Crystal record: Y3Au2Pd3 (P-62m)

This crystal was built from Y3Au2Ag3 (P-62m) by replacing Ag by Pd.

The geometry is from r2SCAN (VASP, 500 eV cutoff) under symmetry constraints. Values from PBEsol (VASP), the machine-learned potential PET-OMat-S and SG4 (VASP) follow a separate relaxation.

Computing times, on virtual CPUs of a shared AMD EPYC server
Method | k-points | One run
r2SCAN (VASP) | 6×6×9 | 4.6 min on 2 CPUs
PBEsol (VASP) | 6×6×9 | 2.5 min on 1 CPU
SG4 (VASP) | 6×6×9 | 2.6 min on 1 CPU
PET-OMat-S | n/a | under 1 s on 1 CPU
One run is the wall time to compute the 8-atom cell from scratch, at fixed geometry with those k-points, plus any analysis of its bands, orbitals and charges, which differs between methods.

A machine-learned potential finds that this structure, once disturbed, distorts and gains at least 9 meV per atom. SG4 is a GGA for solids, built on the semiclassical atom's expansion to fourth order. The density of states is a broadened average over interpolated bands, and can be 20% or more from the value at the Fermi level itself.

data_Y3Au2Pd3
_symmetry_space_group_name_H-M 'P-62m'
_symmetry_Int_Tables_number 189
_cell_length_a 7.111
_cell_length_b 7.111
_cell_length_c 3.846
_cell_angle_alpha 90
_cell_angle_beta 90
_cell_angle_gamma 120
loop_
_atom_site_label
_atom_site_fract_x
_atom_site_fract_y
_atom_site_fract_z
Y1 0 0.6518 0
Pd1 0 0.2298 0.5
Au1 0.3333 0.6667 0.5

At 0 K, PET-OMat-S finds it unstable, with imaginary vibration in a supercell of 16 atoms (down to 34i cm⁻¹).

Formation energy (eV/atom): r2SCAN gives −0.947, PBEsol gives −0.875, PET-OMat-S gives −0.887, SG4 gives −0.836
Volume per atom (Å³): r2SCAN gives 21.05, PBEsol gives 20.41, PET-OMat-S gives 21.39, SG4 gives 20.44
Bulk modulus (GPa): PET-OMat-S gives 93
Density of states at E_F (states/eV per atom): r2SCAN gives 0.39, PBEsol gives 0.42, SG4 gives 0.42

It has no band gap in r2SCAN. RPA@r2SCAN in the program VASP has no result, as it didn't converge within the allowed steps.